Relaxed structures: ZrTiSi2

Films of ZrTiSi2 with (100) faces were cut to different thicknesses. Each has the bulk's composition, and bare surfaces. Indices refer to the conventional cell of the ordered crystal (P21/m). The in-plane lattice was held at the bulk's, and all atoms relaxed.

The (100) surface of ZrTiSi2 (P21/m), 5.1 Å film, relaxed in PBEsol:
8
Lattice="3.6956 0 0 0 6.7336 0 0 0 16.8003" pbc="T T F"
Si 2.772 0.198 6.583
Zr 0.924 2.05 6.642
Si 2.772 3.81 7.55
Ti 0.924 5.678 7.814
Ti 2.772 1.279 8.986
Si 0.924 3.146 9.25
Si 0.924 0.025 10.217
Zr 2.772 4.907 10.158

The (100) surface of ZrTiSi2 (P21/m), 10.3 Å film, relaxed in PBEsol:
16
Lattice="3.6956 0 0 0 6.7336 0 0 0 21.9368" pbc="T T F"
Zr 0.924 1.988 6.59
Si 2.772 0.156 6.677
Si 2.772 3.779 7.486
Ti 0.924 5.657 7.889
Ti 2.772 1.323 9.08
Si 0.924 3.145 9.065
Si 0.924 6.655 10.234
Zr 2.772 4.701 10.252
Si 2.772 0.414 11.703
Zr 0.924 2.367 11.685
Si 2.772 3.923 12.872
Ti 0.924 5.745 12.857
Ti 2.772 1.411 14.048
Si 0.924 3.289 14.451
Si 0.924 0.179 15.26
Zr 2.772 5.08 15.347

The (100) surface of ZrTiSi2 (P21/m), 15.4 Å film, relaxed in PBEsol:
24
Lattice="3.6956 0 0 0 6.7336 0 0 0 27.0733" pbc="T T F"
Zr 0.924 1.991 6.581
Si 2.772 0.164 6.692
Si 2.772 3.776 7.486
Ti 0.924 5.66 7.896
Si 0.924 3.144 9.047
Ti 2.772 1.316 9.1
Zr 2.772 4.694 10.246
Si 0.924 6.638 10.263
Zr 0.924 2.346 11.632
Si 2.772 0.405 11.765
Si 2.772 3.912 12.82
Ti 0.924 5.742 12.903
Ti 2.772 1.437 14.17
Si 0.924 3.268 14.253
Si 0.924 0.041 15.308
Zr 2.772 4.833 15.441
Si 2.772 0.541 16.811
Zr 0.924 2.485 16.828
Si 2.772 4.036 18.026
Ti 0.924 5.864 17.973
Ti 2.772 1.52 19.177
Si 0.924 3.404 19.587
Si 0.924 0.282 20.382
Zr 2.772 5.189 20.492
